Monoclinic RuNiPtAl3 from first principles

This crystal was modelled from RuNi2Al3 (Cmmm; itself made from NiAl by substitution) by replacing 50% of the Ni by Pt in an ordered pattern.

Method
We optimised the atoms and lattice with plane-wave r2SCAN in VASP, keeping the symmetry. For comparison we relaxed it with the machine-learned potential PET-OMat-S.

Computing times, on virtual CPUs of a shared Intel Xeon server
Method | k-points | One run
r2SCAN (VASP) | 7×7×5 | not given
r2SCAN (GPAW) | 7×7×5 | 5.5 min on 8 CPUs
SCAN (VASP) | 7×7×5 | not given
PET-OMat-S | n/a | under 1 s on 1 CPU
One run is the wall time to compute the 12-atom cell from scratch, at fixed geometry with those k-points, plus any analysis of its bands, orbitals and charges, which differs between methods.

The properties listed below are for a state with no moment on Ni. The density of states is a broadened average over interpolated bands, and can be 20% or more from the value at the Fermi level itself.

Properties
Property | Method and value
Formation energy (eV/atom) | r2SCAN gives −0.864, PET-OMat-S gives −0.793
Volume per atom (Å³) | r2SCAN gives 13.11, PET-OMat-S gives 13.43
Bulk modulus (GPa) | PET-OMat-S gives 179
Density of states within 0.4 eV of E_F (states/eV per atom) | r2SCAN gives 0.36

It has no band gap in r2SCAN, and the states at the Fermi level are mainly Ni d and Ru d.

Stability
At 0 K, PET-OMat-S finds no imaginary vibration in a supercell of 48 atoms. Its r2SCAN energy of mixing from RuNi2Al3 and RuPt2Al3 in the Cmmm structure is +7 meV/atom.

Structure
{"space_group": "C2/m (No. 12)", "abc_angstrom": [8.206, 6.215, 6.494], "angles": [90, 108.15, 90], "sites": [["Al", "8j", 0.0804, 0.2558, 0.3297], ["Al", "4e", 0.25, 0.25, 0], ["Ni", "4i", 0.3342, 0, 0.3383], ["Pt", "4i", 0.1671, 0, 0.6579], ["Ru", "2a", 0, 0, 0], ["Ru", "2b", 0, 0.5, 0]]}